Relaxed structures: Hf2SSe3

In Hf2SSe3, every Hf atom was replaced by Ti, Zr or Sn. Each began in the structure of Hf2SSe3, and the atoms and the lattice relaxed within its symmetry.

Hf2SSe3 (C2/m), relaxed in rVV10:
{"group": "C2/m", "cell": {"a": 13.885, "b": 3.763, "c": 13.022, "beta": 117.52}, "sites": [["Hf", "2b", 0, 0.5, 0], ["Hf", "2d", 0, 0.5, 0.5], ["Hf", "4i", 0.0015, 0, 0.7535], ["S", "4i", 0.1143, 0.5, 0.8905], ["Se", "4i", 0.1294, 0.5, 0.3966], ["Se", "4i", 0.1295, 0, 0.6489], ["Se", "4i", 0.1316, 0, 0.1457]]}

Hf2SSe3 (C2/m), relaxed in r2SCAN+D3(BJ):
{"group": "C2/m", "cell": {"a": 13.878, "b": 3.721, "c": 12.879, "beta": 117.23}, "sites": [["Hf", "2b", 0, 0.5, 0], ["Hf", "2d", 0, 0.5, 0.5], ["Hf", "4i", 0.0004, 0, 0.7528], ["S", "4i", 0.1121, 0.5, 0.8892], ["Se", "4i", 0.1265, 0, 0.6476], ["Se", "4i", 0.1272, 0.5, 0.3958], ["Se", "4i", 0.129, 0, 0.1443]]}

Sn2SSe3 (C2/m), relaxed in rVV10:
{"group": "C2/m", "cell": {"a": 13.747, "b": 3.887, "c": 13.444, "beta": 118.67}, "sites": [["S", "4i", 0.1198, 0.5, 0.8936], ["Se", "4i", 0.1336, 0, 0.6525], ["Se", "4i", 0.1348, 0.5, 0.3992], ["Se", "4i", 0.136, 0, 0.1462], ["Sn", "2b", 0, 0.5, 0], ["Sn", "2d", 0, 0.5, 0.5], ["Sn", "4i", 0.0007, 0, 0.2468]]}

Sn2SSe3 (C2/m), relaxed in r2SCAN+D3(BJ):
{"group": "C2/m", "cell": {"a": 13.972, "b": 3.785, "c": 13.092, "beta": 117.43}, "sites": [["S", "4i", 0.1139, 0.5, 0.8902], ["Se", "4i", 0.1267, 0, 0.6489], ["Se", "4i", 0.1286, 0.5, 0.3965], ["Se", "4i", 0.1294, 0, 0.1434], ["Sn", "2b", 0, 0.5, 0], ["Sn", "2d", 0, 0.5, 0.5], ["Sn", "4i", 0.0015, 0, 0.2478]]}

Ti2SSe3 (C2/m), held on the lattice of Hf2SSe3, relaxed in rVV10:
{"group": "C2/m", "cell": {"a": 13.883, "b": 3.768, "c": 13.016, "beta": 117.54}, "sites": [["S", "4i", 0.1023, 0.5, 0.8842], ["Se", "4i", 0.1197, 0, 0.6446], ["Se", "4i", 0.1212, 0.5, 0.3934], ["Se", "4i", 0.1233, 0, 0.1409], ["Ti", "2b", 0, 0.5, 0], ["Ti", "2d", 0, 0.5, 0.5], ["Ti", "4i", 0.0022, 0, 0.755]]}
